Relaxed structures: MgZnO2

One point defect at a time was put into MgZnO2: O vacancy (next to 1 Mg and 3 Zn); H interstitial. The perfect cell has 36 atoms. Its lattice was held, and the atoms relaxed.

A neutral O vacancy (next to 1 Mg and 3 Zn) in MgZnO2 (P3m1), 36-atom cell, relaxed in PBE (VASP):
{"group": "R3m", "cell": {"a": 9.9, "c": 15.623}, "sites": [["Mg", "3a", 0, 0, 0.0974], ["Mg", "3a", 0, 0, 0.4451], ["Mg", "3a", 0, 0, 0.7772], ["Mg", "18c", 0.0001, 0.3345, 0.7761], ["O", "3a", 0, 0, 0.5734], ["O", "3a", 0, 0, 0.9063], ["O", "9b", 0.2206, 0.1103, 0.4066], ["O", "9b", 0.2218, 0.4437, 0.7391], ["O", "9b", 0.2221, 0.4441, 0.4086], ["O", "18c", 0.0061, 0.3383, 0.9049], ["Zn", "9b", 0.1961, 0.098, 0.2766], ["Zn", "9b", 0.2205, 0.4411, 0.6092], ["Zn", "9b", 0.2212, 0.4423, 0.2795]]}

A neutral H interstitial in MgZnO2 (P3m1), 36-atom cell, relaxed in PBE (VASP):
{"group": "R3m", "cell": {"a": 9.9, "c": 15.623}, "sites": [["H", "3a", 0, 0, 0.9139], ["Mg", "9b", 0.1013, 0.5506, 0.6727], ["Mg", "9b", 0.1027, 0.5513, 0.3264], ["Mg", "9b", 0.1109, 0.5554, 0.0018], ["O", "3a", 0, 0, 0.3018], ["O", "3a", 0, 0, 0.6367], ["O", "3a", 0, 0, 0.977], ["O", "9b", 0.1062, 0.5531, 0.4558], ["O", "9b", 0.1105, 0.2209, 0.1314], ["O", "9b", 0.1106, 0.5553, 0.1308], ["O", "18c", 0.0037, 0.3345, 0.964], ["Zn", "3a", 0, 0, 0.1736], ["Zn", "3a", 0, 0, 0.5015], ["Zn", "3a", 0, 0, 0.7859], ["Zn", "18c", 0.0001, 0.3353, 0.5021]]}
